ZrSc2Ru3P3 (Amm2)

This crystal was derived from ScRuP (P-62m) by replacing 33.3% of the Sc by Zr in an ordered pattern.

How was it computed?
The geometry is from PBE (VASP, 450 eV cutoff) under symmetry constraints. Single-point runs followed with rSCAN (Quantum ESPRESSO). Values from the machine-learned potential MACE-MPA-0 follow a separate relaxation.

Computing times, on virtual CPUs of a shared server
Method | k-points | One run
PBE (VASP) | 6×6×9 | not given
rSCAN (Quantum ESPRESSO) | 6×6×9 | 5.3 min on 6 CPUs
MACE-MPA-0 | n/a | under 1 s on 1 CPU
One run is the wall time to compute the 9-atom cell from scratch, at fixed geometry with those k-points, plus any analysis of its bands, orbitals and charges, which differs between methods.

A machine-learned potential finds that this structure, once disturbed, distorts and gains at least 5 meV per atom. The density of states is a broadened average over interpolated bands, and can be 20% or more from the value at the Fermi level itself. The formation energy's elemental references include orthorhombic P.

Where are the atoms?
The crystal is orthorhombic (Amm2). Its primitive cell in JSON:
{"lattice_angstrom": [[6.5263, 0.0158, 0.0], [-3.2495, 5.6598, 0.0], [0.0, 0.0, 3.6887]], "species": ["P", "P", "P", "Zr", "Sc", "Sc", "Ru", "Ru", "Ru"], "fractional": [[0.6686, 0.332, 0.0], [0.332, 0.6686, 0.0], [0.0002, 0.0002, 0.5], [0.4149, 0.4149, 0.5], [0.5856, 0.9989, 0.5], [0.9989, 0.5856, 0.5], [0.0004, 0.2432, 0.0], [0.2432, 0.0004, 0.0], [0.7562, 0.7562, 0.0]]}

What does the calculation predict?
Formation energy (eV/atom): PBE gives −1.163, MACE-MPA-0 gives −1.154
Volume per atom (Å³): PBE gives 15.16, MACE-MPA-0 gives 15.21
Bulk modulus (GPa): MACE-MPA-0 gives 203
Density of states within 0.4 eV of E_F (states/eV per atom): PBE gives 0.47, rSCAN gives 0.42

It has no band gap in PBE, and the states at the Fermi level are mainly Ru d and Sc d.

What is known of its stability?
At 0 K, MACE-MPA-0 finds it unstable, with imaginary vibration in a supercell of 72 atoms (down to 66i cm⁻¹).